Relaxed structures: Ni3In2

In Ni3In2, every Ni atom was replaced by Co or Ag. Each began in the structure of Ni3In2, and the atoms and the lattice relaxed within its symmetry.

Ni3In2 (P-3m1), relaxed in WC (GPAW):
{"group": "P-3m1", "cell": {"a": 4.084, "c": 5.285}, "sites": [["In", "2d", "1/3", "2/3", 0.6635], ["Ni", "1a", 0, 0, 0], ["Ni", "2d", "1/3", "2/3", 0.1404]]}

Ni3In2 (P-3m1), relaxed in TM (VASP):
{"group": "P-3m1", "cell": {"a": 4.072, "c": 5.3}, "sites": [["In", "2d", "1/3", "2/3", 0.6624], ["Ni", "1a", 0, 0, 0], ["Ni", "2d", "1/3", "2/3", 0.138]]}

Ni3In2 (P-3m1), relaxed in LDA (SIESTA):
{"group": "P-3m1", "cell": {"a": 4.031, "c": 5.275}, "sites": [["In", "2d", "1/3", "2/3", 0.6619], ["Ni", "1a", 0, 0, 0], ["Ni", "2d", "1/3", "2/3", 0.1361]]}

Co3In2 (P-3m1), spin-polarized, relaxed in r2SCAN (VASP):
{"group": "P-3m1", "cell": {"a": 4.106, "c": 5.492}, "sites": [["Co", "1a", 0, 0, 0], ["Co", "2d", "1/3", "2/3", 0.1268], ["In", "2d", "1/3", "2/3", 0.6535]]}

Co3In2 (P-3m1), spin-polarized, relaxed in PBEsol (VASP):
{"group": "P-3m1", "cell": {"a": 4.034, "c": 5.4}, "sites": [["Co", "1a", 0, 0, 0], ["Co", "2d", "1/3", "2/3", 0.1257], ["In", "2d", "1/3", "2/3", 0.655]]}

Co3In2 (P-3m1), spin-polarized, relaxed in TM (VASP):
{"group": "P-3m1", "cell": {"a": 4.062, "c": 5.413}, "sites": [["Co", "1a", 0, 0, 0], ["Co", "2d", "1/3", "2/3", 0.1255], ["In", "2d", "1/3", "2/3", 0.6528]]}

Ag3In2 (P-3m1), relaxed in WC (GPAW):
{"group": "P-3m1", "cell": {"a": 4.597, "c": 5.608}, "sites": [["Ag", "1a", 0, 0, 0], ["Ag", "2d", "1/3", "2/3", 0.1523], ["In", "2d", "1/3", "2/3", 0.6506]]}

Ag3In2 (P-3m1), relaxed in TM (VASP):
{"group": "P-3m1", "cell": {"a": 4.588, "c": 5.622}, "sites": [["Ag", "1a", 0, 0, 0], ["Ag", "2d", "1/3", "2/3", 0.1484], ["In", "2d", "1/3", "2/3", 0.6476]]}

Ag3In2 (P-3m1), relaxed in LDA (SIESTA):
{"group": "P-3m1", "cell": {"a": 4.549, "c": 5.573}, "sites": [["Ag", "1a", 0, 0, 0], ["Ag", "2d", "1/3", "2/3", 0.1481], ["In", "2d", "1/3", "2/3", 0.6473]]}
